Relaxed structures: Ba2ZnN2

In Ba2ZnN2, every Zn atom was replaced by Be or Ca. Each began in the structure of Ba2ZnN2, and the atoms and the lattice relaxed within its symmetry.

Ba2ZnN2 (I4/mmm), relaxed in r2SCAN (VASP):
{"group": "I4/mmm", "cell": {"a": 4.17, "c": 12.944}, "sites": [["Ba", "4e", 0, 0, 0.3443], ["N", "4e", 0, 0, 0.1411], ["Zn", "2a", 0, 0, 0]]}

Ba2ZnN2 (I4/mmm), relaxed in PBE+D4 (VASP):
{"group": "I4/mmm", "cell": {"a": 4.148, "c": 12.905}, "sites": [["Ba", "4e", 0, 0, 0.3444], ["N", "4e", 0, 0, 0.1423], ["Zn", "2a", 0, 0, 0]]}

Ba2ZnN2 (I4/mmm), relaxed in TPSS (VASP):
{"group": "I4/mmm", "cell": {"a": 4.165, "c": 12.977}, "sites": [["Ba", "4e", 0, 0, 0.3443], ["N", "4e", 0, 0, 0.1419], ["Zn", "2a", 0, 0, 0]]}

Ba2BeN2 (I4/mmm), relaxed in PBEsol (Quantum ESPRESSO):
{"group": "I4/mmm", "cell": {"a": 4.063, "c": 12.103}, "sites": [["Ba", "4e", 0, 0, 0.35], ["Be", "2a", 0, 0, 0], ["N", "4e", 0, 0, 0.1281]]}

Ba2BeN2 (I4/mmm), relaxed in PBE+D4 (VASP):
{"group": "I4/mmm", "cell": {"a": 4.077, "c": 12.095}, "sites": [["Ba", "4e", 0, 0, 0.3501], ["Be", "2a", 0, 0, 0], ["N", "4e", 0, 0, 0.1277]]}

Ba2BeN2 (I4/mmm), relaxed in TPSS (VASP):
{"group": "I4/mmm", "cell": {"a": 4.1, "c": 12.168}, "sites": [["Ba", "4e", 0, 0, 0.3497], ["Be", "2a", 0, 0, 0], ["N", "4e", 0, 0, 0.1275]]}

Ba2CaN2 (I4/mmm), unstable to distortion according to a learned potential, relaxed in PBEsol (Quantum ESPRESSO):
{"group": "I4/mmm", "cell": {"a": 4.049, "c": 15.238}, "sites": [["Ba", "4e", 0, 0, 0.3277], ["Ca", "2a", 0, 0, 0], ["N", "4e", 0, 0, 0.1484]]}

Ba2CaN2 (I4/mmm), unstable to distortion according to a learned potential, relaxed in PBE+D4 (VASP):
{"group": "I4/mmm", "cell": {"a": 4.082, "c": 15.241}, "sites": [["Ba", "4e", 0, 0, 0.3281], ["Ca", "2a", 0, 0, 0], ["N", "4e", 0, 0, 0.1494]]}

Ba2CaN2 (I4/mmm), unstable to distortion according to a learned potential, relaxed in TPSS (VASP):
{"group": "I4/mmm", "cell": {"a": 4.084, "c": 15.485}, "sites": [["Ba", "4e", 0, 0, 0.3275], ["Ca", "2a", 0, 0, 0], ["N", "4e", 0, 0, 0.1483]]}
